Relaxed structures: Ba2Mn2As2O

One point defect at a time was put into Ba2Mn2As2O: O vacancy; As vacancy; H interstitial. The perfect cell has 28 atoms. Its lattice was held, and the atoms relaxed.

Ba2Mn2As2O (C2/m), spin-polarized, relaxed in r2SCAN:
{"group": "C2/m", "cell": {"a": 12.038, "b": 4.2, "c": 7.53, "beta": 121.8}, "sites": [["As", "4i", 0.1895, 0, 0.7303], ["Ba", "4i", 0.0491, 0.5, 0.2964], ["Mn", "4i", 0.1866, 0, 0.0677], ["O", "2a", 0, 0, 0]]}

Ba2Mn2As2O (started in C2/m), spin-polarized, relaxed in PBEsol:
{"group": "Cm", "cell": {"a": 11.659, "b": 4.077, "c": 7.415, "beta": 121.88}, "sites": [["As", "2a", 0.1891, 0, 0.7358], ["As", "2a", 0.311, 0.5, 0.2643], ["Ba", "2a", 0.0505, 0.5, 0.2979], ["Ba", "2a", 0.4495, 0, 0.7021], ["Mn", "2a", 0.1857, 0, 0.0627], ["Mn", "2a", 0.3143, 0.5, 0.9373], ["O", "2a", 0.4999, 0.5, 0.9999]]}

A neutral O vacancy in Ba2Mn2As2O (C2/m), 28-atom cell, spin-polarized, relaxed in r2SCAN:
27
Lattice="0 -8.399 0 3.9654 -4.1995 -6.4016 8.0725 4.1995 6.3961" pbc="T T T"
Ba 3.37 -10.425 -4.435
Ba 3.37 -6.373 -4.435
Ba 6.603 -8.399 -1.894
Ba 6.598 -4.2 -1.909
As 3.321 -8.399 -1.681
As 9.378 -6.302 -1.736
As 3.356 -4.2 -1.716
As 9.378 -2.097 -1.736
Mn 10.129 -8.399 -0.451
Mn 4.036 -6.292 -0.417
Mn 10.07 -4.2 -0.448
Mn 4.036 -2.107 -0.417
O 6.016 -6.305 -0.003
O 0.009 -4.2 -0.004
O 6.016 -2.094 -0.003
Mn 7.993 -6.295 0.413
Mn 1.977 -4.2 0.439
Mn 7.993 -2.104 0.413
Mn 1.91 0 0.449
As 2.661 -6.302 1.734
As 8.683 -4.2 1.704
As 2.661 -2.097 1.734
As 8.715 0 1.677
Ba 5.441 -4.2 1.906
Ba 5.433 0 1.888
Ba 8.67 -2.029 4.428
Ba 8.67 2.029 4.428

A neutral O vacancy in Ba2Mn2As2O (C2/m), 28-atom cell, spin-polarized, relaxed in PBEsol:
27
Lattice="0 -8.1538 0 3.8763 -4.0769 -6.3206 7.7825 4.0769 6.2479" pbc="T T T"
Ba 3.296 -10.154 -4.408
Ba 3.296 -6.154 -4.408
Ba 6.381 -8.154 -1.916
Ba 6.393 -4.077 -1.923
As 3.226 -8.154 -1.689
As 9.061 -6.096 -1.727
As 3.239 -4.077 -1.682
As 9.061 -2.058 -1.727
Mn 9.577 -8.154 -0.501
Mn 3.909 -6.107 -0.418
Mn 9.742 -4.077 -0.45
Mn 3.909 -2.047 -0.418
O 5.83 -6.112 -0.037
O 0.001 -4.077 0.001
O 5.83 -2.042 -0.037
Mn 7.751 -6.107 0.346
Mn 7.751 -2.047 0.346
Mn 1.918 -4.077 0.378
Mn 2.077 0 0.427
As 8.421 -4.077 1.609
As 8.433 0 1.616
As 2.598 -6.097 1.654
As 2.598 -2.057 1.654
Ba 5.277 0 1.843
Ba 5.266 -4.077 1.851
Ba 8.364 -1.998 4.335
Ba 8.364 1.998 4.335

A neutral As vacancy in Ba2Mn2As2O (C2/m), 28-atom cell, spin-polarized, relaxed in r2SCAN:
27
Lattice="0 -8.399 0 3.9654 -4.1995 -6.4016 8.0725 4.1995 6.3961" pbc="T T T"
O 3.955 -4.2 -6.376
Ba 3.408 -10.434 -4.562
Ba 3.408 -6.364 -4.562
Ba 6.572 -8.399 -1.908
Ba 6.546 -4.2 -1.848
As 3.351 -8.399 -1.691
As 9.353 -6.3 -1.711
As 9.353 -2.099 -1.711
Mn 10.09 -4.2 -0.47
Mn 10.053 -8.399 -0.414
Mn 3.997 -6.216 -0.449
Mn 3.997 -2.183 -0.449
O 0.082 -4.2 -0.067
O 5.991 -6.285 0.01
O 5.991 -2.114 0.01
Mn 2.155 -4.2 0.263
Mn 7.983 -6.31 0.448
Mn 7.983 -2.089 0.448
Mn 1.971 0 0.47
As 2.659 -6.295 1.747
As 8.707 -4.2 1.706
As 2.659 -2.104 1.747
As 8.737 0 1.789
Ba 5.44 -4.2 1.944
Ba 5.407 0 1.886
Ba 8.644 -2.133 4.485
Ba 8.644 2.133 4.485

A neutral As vacancy in Ba2Mn2As2O (C2/m), 28-atom cell, spin-polarized, relaxed in PBEsol:
27
Lattice="0 -8.1538 0 3.8763 -4.0769 -6.3206 7.7825 4.0769 6.2479" pbc="T T T"
O 3.863 -4.077 -6.293
Ba 3.325 -10.145 -4.506
Ba 3.325 -6.163 -4.506
Ba 6.379 -8.154 -1.903
Ba 6.302 -4.077 -1.873
As 3.227 -8.154 -1.653
As 9.043 -6.11 -1.709
As 9.043 -2.044 -1.709
Mn 9.764 -4.077 -0.484
Mn 9.727 -8.154 -0.447
Mn 3.858 -6.069 -0.405
Mn 3.858 -2.085 -0.405
O 0.098 -4.077 -0.076
O 5.801 -6.094 -0.029
O 5.801 -2.06 -0.029
Mn 2.1 -4.077 0.23
Mn 7.742 -6.121 0.36
Mn 7.742 -2.033 0.36
Mn 1.908 0 0.417
As 8.451 -4.077 1.597
As 2.589 -6.121 1.683
As 2.589 -2.033 1.683
As 8.465 0 1.657
Ba 5.277 -4.077 1.886
Ba 5.247 0 1.863
Ba 8.344 -2.056 4.354
Ba 8.344 2.056 4.354

A neutral H interstitial in Ba2Mn2As2O (C2/m), 28-atom cell, spin-polarized, relaxed in r2SCAN:
29
Lattice="0 -8.399 0 3.9654 -4.1995 -6.4016 8.0725 4.1995 6.3961" pbc="T T T"
O 3.97 -8.381 -6.391
O 3.97 -4.217 -6.391
Ba 3.387 -10.499 -4.506
Ba 3.413 -6.299 -4.487
Ba 6.589 -8.38 -1.872
Ba 6.589 -4.218 -1.872
As 3.328 -8.413 -1.736
As 3.328 -4.185 -1.736
As 9.321 -2.1 -1.706
As 9.309 -6.299 -1.563
Mn 4.017 -6.299 -0.462
Mn 10.069 -8.439 -0.413
Mn 10.069 -4.16 -0.413
Mn 4.034 -2.1 -0.423
O 6.003 -6.299 -0.136
O 6.005 -2.1 0.024
Mn 1.982 -4.184 0.434
Mn 7.969 -2.1 0.444
Mn 1.982 -0.015 0.434
Mn 7.882 -6.299 0.635
As 2.672 -6.299 1.712
As 8.712 -4.139 1.729
As 2.686 -2.1 1.748
As 8.712 -0.061 1.729
Ba 5.431 -4.209 1.941
Ba 5.431 0.009 1.941
H 7.135 -6.299 2.108
Ba 8.617 2.1 4.441
Ba 8.633 -2.1 4.54

A neutral H interstitial in Ba2Mn2As2O (C2/m), 28-atom cell, spin-polarized, relaxed in PBEsol:
29
Lattice="0 -8.1538 0 3.8763 -4.0769 -6.3206 7.7825 4.0769 6.2479" pbc="T T T"
O 3.878 -8.14 -6.31
O 3.878 -4.09 -6.31
Ba 3.31 -10.192 -4.442
Ba 3.341 -6.115 -4.418
Ba 6.382 -8.137 -1.886
Ba 6.382 -4.094 -1.886
As 3.206 -8.166 -1.689
As 3.206 -4.065 -1.689
As 9.016 -2.038 -1.701
As 9.004 -6.115 -1.585
Mn 9.74 -8.192 -0.431
Mn 3.875 -6.115 -0.44
Mn 9.74 -4.039 -0.431
Mn 3.898 -2.038 -0.41
O 5.798 -6.115 -0.139
O 5.818 -2.038 -0.021
Mn 1.922 -4.067 0.388
Mn 7.728 -2.038 0.361
Mn 1.922 -0.01 0.388
Mn 7.66 -6.115 0.543
As 2.598 -6.115 1.644
As 8.452 -4.014 1.623
As 8.452 -0.063 1.623
As 2.61 -2.038 1.665
Ba 5.261 -4.083 1.882
Ba 5.261 0.006 1.882
H 6.944 -6.115 2.024
Ba 8.315 2.038 4.328
Ba 8.314 -2.038 4.4
